Relaxed structures: Ga3Al5N8

The amount of C in Ga3Al5N8 was varied, by putting it in place of one N atom (site 4 of 8) in cells of 32 and 16 atoms. In each cell the atoms and the lattice relaxed.

Ga3Al5N8 (Cm), relaxed in r2SCAN (VASP):
{"group": "Cm", "cell": {"a": 20.981, "b": 3.136, "c": 5.427, "beta": 104.98}, "sites": [["Al", "2a", 0.0006, 0.5, 0.168], ["Al", "2a", 0.1236, 0, 0.4577], ["Al", "2a", 0.25, 0, 0.9151], ["Al", "2a", 0.3763, 0, 0.7099], ["Al", "2a", 0.4994, 0.5, 0.6655], ["Ga", "2a", 0.1243, 0.5, 0.9561], ["Ga", "2a", 0.2498, 0.5, 0.4189], ["Ga", "2a", 0.3751, 0.5, 0.208], ["N", "2a", 0.0276, 0.5, 0.8599], ["N", "2a", 0.0298, 0, 0.3641], ["N", "2a", 0.1528, 0.5, 0.3272], ["N", "2a", 0.1565, 0, 0.8146], ["N", "2a", 0.2783, 0.5, 0.1049], ["N", "2a", 0.2827, 0, 0.6235], ["N", "2a", 0.4058, 0.5, 0.579], ["N", "2a", 0.4074, 0, 0.0678]]}

C substituting for N (site 4 of 8) in Ga3Al5N8 (Cm), 6.25% C, relaxed in LDA (VASP):
32
Lattice="-1.409 -3.1199 5.2083 1.4088 -3.1201 -5.2084 9.1088 1.5604 5.2493" pbc="T T T"
Al 0.989 -3.121 -3.457
N 3.992 -3.117 -2.615
N 1.089 -3.119 -1.556
Al 2.912 -3.118 -1.075
Al 0.254 -4.674 -0.867
Al 0.254 -1.565 -0.865
N 5.994 -3.133 -0.288
N 3.254 -4.684 -0.091
N 3.271 -1.556 -0.089
Ga 5.145 -1.557 0.443
N 0.344 -4.666 1.021
N 0.352 -1.573 1.022
C 8.229 -1.562 1.284
Ga 2.204 -4.673 1.528
Ga 2.216 -1.566 1.529
N 5.228 -4.68 2.372
N 5.198 -1.559 2.378
N 2.59 -3.123 2.602
Ga 7.084 -1.56 2.842
Al 4.415 -3.123 3.057
Al 4.41 0.003 3.054
N -0.351 -3.12 3.628
N 7.514 -3.119 3.918
N 7.514 -0.001 3.919
Al 1.488 -3.122 4.123
N 4.592 -3.107 4.923
Al 6.403 -3.094 5.439
Al 6.398 -0.025 5.437
Ga 3.706 -1.562 5.649
N 6.798 -1.559 6.466
Al 8.636 -1.558 6.984
Ga 5.709 -1.56 8.063

C substituting for N (site 4 of 8) in Ga3Al5N8 (Cm), 6.25% C, relaxed in r2SCAN (VASP):
32
Lattice="-1.4163 -3.1403 5.2423 1.4163 -3.1398 -5.242 9.1614 1.57 5.2846" pbc="T T T"
Al 0.99 -3.143 -3.479
N 4.017 -3.138 -2.62
N 1.094 -3.141 -1.568
Al 2.924 -3.137 -1.083
Al 0.258 -4.706 -0.87
Al 0.258 -1.578 -0.869
N 6.038 -3.15 -0.295
N 3.264 -4.713 -0.1
N 3.283 -1.566 -0.098
Ga 5.178 -1.562 0.442
N 0.339 -4.699 1.027
N 0.347 -1.585 1.029
C 8.278 -1.571 1.285
Ga 2.217 -4.705 1.544
Ga 2.231 -1.58 1.543
N 5.25 -4.709 2.392
N 5.219 -1.567 2.397
N 2.608 -3.145 2.631
Ga 7.126 -1.571 2.862
Al 4.441 -3.141 3.079
Al 4.436 0.005 3.076
N -0.355 -3.143 3.65
N 7.563 -3.14 3.953
N 7.562 -0.003 3.955
Al 1.492 -3.143 4.149
N 4.629 -3.121 4.949
Al 6.445 -3.111 5.475
Al 6.439 -0.028 5.474
Ga 3.727 -1.568 5.682
N 6.841 -1.569 6.503
Al 8.686 -1.571 7.029
Ga 5.746 -1.574 8.119

C substituting for N (site 4 of 8) in Ga3Al5N8 (Cm), 12.5% C, relaxed in LDA (VASP):
16
Lattice="0 -3.0937 0 -1.4134 0 5.2627 -9.1833 1.5469 -5.3161" pbc="T T T"
N -8.803 0 -4.282
Ga -6.949 0 -3.771
Al -9.592 -1.547 -3.526
N -6.584 -1.547 -2.679
Al -4.756 -1.547 -2.235
N -9.498 -1.547 -1.621
Al -7.668 -1.547 -1.133
Al -10.343 0 -0.914
N -4.58 -1.547 -0.366
N -7.301 0 -0.125
Al -2.77 -1.547 0.105
Ga -5.435 0 0.406
C -2.3 0 1.276
N -5.35 0 2.346
Ga -3.446 0 2.833
N -3.018 -1.547 3.915

C substituting for N (site 4 of 8) in Ga3Al5N8 (Cm), 12.5% C, relaxed in r2SCAN (VASP):
16
Lattice="0 -3.1132 0 -1.4185 0 5.2964 -9.2428 1.5566 -5.3573" pbc="T T T"
N -8.867 0 -4.315
Ga -6.995 0 -3.796
Al -9.652 -1.557 -3.554
N -6.624 -1.557 -2.69
Al -4.79 -1.557 -2.254
N -9.557 -1.557 -1.637
Al -7.718 -1.557 -1.145
Al -10.403 0 -0.924
N -4.596 -1.557 -0.381
N -7.351 0 -0.139
Al -2.787 -1.557 0.098
Ga -5.466 0 0.4
C -2.308 0 1.278
N -5.391 0 2.36
Ga -3.465 0 2.85
N -3.029 -1.557 3.947
